Crystal record: BaSr2La3N3O3 (Cm)

BaSr2La3N3O3 was modelled from BaLaNO (R3m) by replacing 66.7% of the Ba by Sr in an ordered pattern.

Method
Our DFT code relaxed the cell in r2SCAN, with our DFT code's soft PAW datasets, plane waves to 500 eV, Gaussian smearing of 0.02 eV. That geometry also served for the hybrid HSE06 (our DFT code). A copy was also relaxed with PBEsol (our DFT code).

Computing times, on virtual CPUs of a shared AMD EPYC server
Method | k-points | One run
r2SCAN (our DFT code) | 5×5×4 | 2 min on 1 CPU
PBEsol (our DFT code) | 5×5×4 | 79 s on 1 CPU
HSE06 (our DFT code) | 3×3×2 | 60 s on 1 CPU
One run is the wall time to compute the 12-atom cell from scratch, at fixed geometry with those k-points, plus any analysis of its bands, orbitals and charges, which differs between methods.

A static permittivity above about 25 can be sensitive to the pseudopotential for Ba. Programs then differ by 10 to 40%, and two that agree can share an error.

Structure
Monoclinic, Cm (No. 8), with a = 6.499 Å, b = 11.302 Å, c = 6.490 Å, β = 109.2°
N 4b (0.066, 0.1680, 0.707), 2a (0.566, 0, 0.696)
O 4b (0.091, 0.3214, 0.245), 2a (0.055, 0, 0.240)
Sr 4b (0.333, 0.3334, 0.998)
Ba 2a (0.340, 0, 0.010)
La 4b (0.336, 0.1693, 0.507), 2a (0.842, 0, 0.509)

Properties
Property | r2SCAN | HSE06 | PBEsol
Band gap (eV) | 1.78 | 2.50 | 1.35
Formation energy (eV/atom) | −2.183 | n/a | −2.023
Volume per atom (Å³) | 18.76 | n/a | 18.26
Mean static permittivity | 41.6 | n/a | 43.4
Bulk modulus (GPa) | n/a | n/a | 100
Mean electronic permittivity | 5.57 | n/a | 6.35

In r2SCAN the gap is nearly direct in this ordered cell. Local-orbital vdW-DF2 in the program SIESTA disagrees on the volume per atom, giving 20.09 Å³.

Stability
At 0 K, r2SCAN finds no imaginary vibration at the zone centre. Its r2SCAN energy of mixing from BaLaNO and SrLaNO in the R3m structure is +4 meV/atom.